Computed properties of TiPtZn2 (Fm-3m)

TiPtZn2 was modelled from TiPdZn2 (Fm-3m) by replacing Pd by Pt.

How was it computed?
Quantum ESPRESSO relaxed the cell in PBEsol, with GBRV 1.5 ultrasoft PBEsol pseudopotentials, cutoffs of 45 Ry for the orbitals and 360 Ry for the density, and Gaussian smearing of 0.1 eV. A copy was also relaxed with the machine-learned potential MACE-MPA-0 and r2SCAN (VASP).

Computing times, on virtual CPUs of a shared server
Method | k-points | One run
PBEsol (Quantum ESPRESSO) | 12×12×12 | 91 s on 2 CPUs
PBE (VASP) | 12×12×12 | not given
r2SCAN (VASP) | 12×12×12 | not given
MACE-MPA-0 | n/a | under 1 s on 1 CPU
One run is the wall time to compute the 4-atom cell from scratch, at fixed geometry with those k-points, plus any analysis of its bands, orbitals and charges, which differs between methods.

A machine-learned potential finds that this structure, once disturbed, distorts and gains at least 45 meV per atom. The density of states is a broadened average over interpolated bands, and can be 20% or more from the value at the Fermi level itself. The orbitals' densities at the program's own Fermi level add up to more than the PBEsol density of states. Two such values in three are over 10% too low, and some by half. The Fermi velocity is from interpolated bands, which at times puts it 10 to 20% too low.

Where are the atoms?
The crystal is cubic (Fm-3m). Its primitive cell in extended XYZ format, in Å:
4
Lattice="2.148 3.0378 -2.148 2.148 3.0378 2.148 4.296 0 0" pbc="T T T"
Ti 0 0 0
Zn 2.148 1.519 0
Zn 6.444 4.557 0
Pt 4.296 3.038 0

What does the calculation predict?
Property | Method and value
Formation energy (eV/atom) | PBEsol gives −0.493, MACE-MPA-0 gives −0.490, r2SCAN gives −0.519
Volume per atom (Å³) | PBEsol gives 14.02, MACE-MPA-0 gives 14.72, r2SCAN gives 14.34
Bulk modulus (GPa) | MACE-MPA-0 gives 140
Density of states at E_F (states/eV per atom) | PBEsol gives 0.62, r2SCAN gives 0.58
Highest phonon at Γ (cm⁻¹) | MACE-MPA-0 gives 216
Mean Fermi velocity (10⁵ m/s) | PBEsol gives 2.1, r2SCAN gives 2.2

It has no band gap in PBEsol, and the states at the Fermi level are mainly Ti d.

What is known of its stability?
At 0 K, PBE in the program VASP finds no imaginary vibration at the zone centre, though MACE-MPA-0 finds it unstable, with imaginary vibration in a supercell of 32 atoms (down to 74i cm⁻¹).